Relaxed structures: Pt4Ni4Ge3Si5

A uniaxial stress strained Pt4Ni4Ge3Si5 along [010]. Positive strain is tensile. Indices refer to the conventional cell of the ordered crystal (Pm). The atoms and the rest of the lattice relaxed, so that the only stress is the imposed one.

Pt4Ni4Ge3Si5 (Pm), +1.2% uniaxial strain along [010], relaxed in PBEsol (VASP):
{"group": "Pm", "cell": {"a": 5.388, "b": 3.542, "c": 11.669, "beta": 90.3}, "sites": [["Ge", "1a", 0.1715, 0, 0.2062], ["Ge", "1a", 0.6808, 0, 0.5571], ["Ge", "1b", 0.3333, 0.5, 0.4602], ["Ni", "1a", 0.5081, 0, 0.3418], ["Ni", "1b", 0.0033, 0.5, 0.6], ["Ni", "1b", 0.4849, 0.5, 0.6586], ["Ni", "1b", 0.9929, 0.5, 0.0936], ["Pt", "1a", 0.0026, 0, 0.9037], ["Pt", "1a", 0.5008, 0, 0.8415], ["Pt", "1a", 0.9968, 0, 0.408], ["Pt", "1b", 0.5036, 0.5, 0.1515], ["Si", "1a", 0.1829, 0, 0.6957], ["Si", "1a", 0.6939, 0, 0.0452], ["Si", "1b", 0.3139, 0.5, 0.9592], ["Si", "1b", 0.8073, 0.5, 0.2986], ["Si", "1b", 0.8234, 0.5, 0.779]]}

Pt4Ni4Ge3Si5 (Pm), +2.4% uniaxial strain along [010], relaxed in PBEsol (VASP):
{"group": "Pm", "cell": {"a": 5.36, "b": 3.584, "c": 11.617, "beta": 90.3}, "sites": [["Ge", "1a", 0.1716, 0, 0.2051], ["Ge", "1a", 0.6803, 0, 0.558], ["Ge", "1b", 0.3334, 0.5, 0.4593], ["Ni", "1a", 0.5081, 0, 0.3419], ["Ni", "1b", 0.0025, 0.5, 0.6], ["Ni", "1b", 0.4851, 0.5, 0.6584], ["Ni", "1b", 0.9935, 0.5, 0.0936], ["Pt", "1a", 0.0026, 0, 0.9037], ["Pt", "1a", 0.5008, 0, 0.8414], ["Pt", "1a", 0.9974, 0, 0.4078], ["Pt", "1b", 0.5035, 0.5, 0.1515], ["Si", "1a", 0.1826, 0, 0.6945], ["Si", "1a", 0.6938, 0, 0.0465], ["Si", "1b", 0.3141, 0.5, 0.958], ["Si", "1b", 0.807, 0.5, 0.3001], ["Si", "1b", 0.8237, 0.5, 0.7802]]}

Pt4Ni4Ge3Si5 (Pm), +3.6% uniaxial strain along [010], relaxed in PBEsol (VASP):
{"group": "Pm", "cell": {"a": 5.336, "b": 3.626, "c": 11.561, "beta": 90.31}, "sites": [["Ge", "1a", 0.1717, 0, 0.2039], ["Ge", "1a", 0.6798, 0, 0.5588], ["Ge", "1b", 0.3335, 0.5, 0.4584], ["Ni", "1a", 0.5082, 0, 0.3419], ["Ni", "1b", 0.0018, 0.5, 0.6], ["Ni", "1b", 0.4853, 0.5, 0.6583], ["Ni", "1b", 0.9939, 0.5, 0.0935], ["Pt", "1a", 0.0024, 0, 0.9037], ["Pt", "1a", 0.5007, 0, 0.8413], ["Pt", "1a", 0.9981, 0, 0.4076], ["Pt", "1b", 0.5034, 0.5, 0.1516], ["Si", "1a", 0.1823, 0, 0.6933], ["Si", "1a", 0.6937, 0, 0.0478], ["Si", "1b", 0.3142, 0.5, 0.9568], ["Si", "1b", 0.807, 0.5, 0.3014], ["Si", "1b", 0.8239, 0.5, 0.7813]]}

Pt4Ni4Ge3Si5 (Pm), +3.6% uniaxial strain along [010], other dimensions held, relaxed in PBEsol (VASP):
{"group": "Pm", "cell": {"a": 5.415, "b": 3.626, "c": 11.718, "beta": 90.29}, "sites": [["Ge", "1a", 0.1747, 0, 0.2047], ["Ge", "1a", 0.6824, 0, 0.5579], ["Ge", "1b", 0.3298, 0.5, 0.4594], ["Ni", "1a", 0.5065, 0, 0.3421], ["Ni", "1b", 0.0039, 0.5, 0.6016], ["Ni", "1b", 0.4871, 0.5, 0.658], ["Ni", "1b", 0.996, 0.5, 0.0937], ["Pt", "1a", 0.0008, 0, 0.9032], ["Pt", "1a", 0.4989, 0, 0.8421], ["Pt", "1a", 0.995, 0, 0.4064], ["Pt", "1b", 0.5065, 0.5, 0.1502], ["Si", "1a", 0.1843, 0, 0.6952], ["Si", "1a", 0.6954, 0, 0.0464], ["Si", "1b", 0.3124, 0.5, 0.9576], ["Si", "1b", 0.8046, 0.5, 0.3003], ["Si", "1b", 0.8216, 0.5, 0.7812]]}
